Crystal record: V2Se3 (P-31c)

This crystal was modelled from Cr2Se3 (P-31c) by replacing Cr by V.

Structure relaxed by r2SCAN in the program VASP. Also run on that structure: MS1 (VASP). Relaxed separately: PBEsol (VASP) and the machine-learned potential PET-OMat-S.

Computing times, on virtual CPUs of a shared Intel Xeon server
Method | k-points | One run
r2SCAN (VASP) | 6×6×3 | not given
r2SCAN (GPAW) | 6×6×3 | 37 min on 8 CPUs
PBEsol (VASP) | 6×6×3 | not given
MS1 (VASP) | 6×6×3 | not given
HSE06 (VASP) | 4×4×2 | not given
PET-OMat-S | n/a | under 1 s on 1 CPU
PBEsol+DMFT (w2dynamics) | 6×6×4 | not given
One run is the wall time to compute the 20-atom cell from scratch, at fixed geometry with those k-points, plus any analysis of its bands, orbitals and charges, which differs between methods. DMFT's k-points and times are for primitive cells, which can have fewer atoms, and one run covers its bands and all the iterations of its loop.

A machine-learned potential finds that this structure, once disturbed, distorts and gains at least 25 meV per atom. r2SCAN tends to overstate a metal's moments. MS1 is a meta-GGA “made simple”, with one fitted parameter. The density of states is a broadened average over interpolated bands, and can be 20% or more from the value at the Fermi level itself. The spins were started parallel, and another order may lie lower.

Property | Method and value
Formation energy (eV/atom) | r2SCAN gives −0.971, PBEsol gives −0.723, PET-OMat-S gives −0.684
Spin moment per atom (μB) | r2SCAN gives 0.80, PBEsol gives 0.20, MS1 gives 0.80
Volume per atom (Å³) | r2SCAN gives 20.38, PBEsol gives 17.72, PET-OMat-S gives 19.14
Density of states within 0.4 eV of E_F (states/eV per atom) | r2SCAN gives 0.62, PBEsol gives 0.80, MS1 gives 0.34

It has no band gap in r2SCAN, and the states at the Fermi level are mainly V d. Dynamical mean-field theory (PBEsol+DMFT in w2dynamics; U = 4.9 eV and J = 0.64 eV on V d; a static U of 3 eV on Se p) describes the paramagnet at 600 K. Such results depend on U and J, and some true Mott insulators stay metals. The paramagnet is a metal whose carriers scatter off the localised d electrons of V, so no mass enhancement is given. It has unscreened d moments of up to 2.1 μB.

At 0 K, PET-OMat-S finds it unstable, with imaginary vibration at the zone centre (down to 106i cm⁻¹).

{"space_group": "P-31c (No. 163)", "abc_angstrom": [6.345, 6.345, 11.692], "angles": [90, 90, 120], "sites": [["V", "2b", 0, 0, 0], ["V", "2c", 0.3333, 0.6667, 0.25], ["V", "4f", 0.6667, 0.3333, 0.0171], ["Se", "12i", 0.0088, 0.3366, 0.1235]]}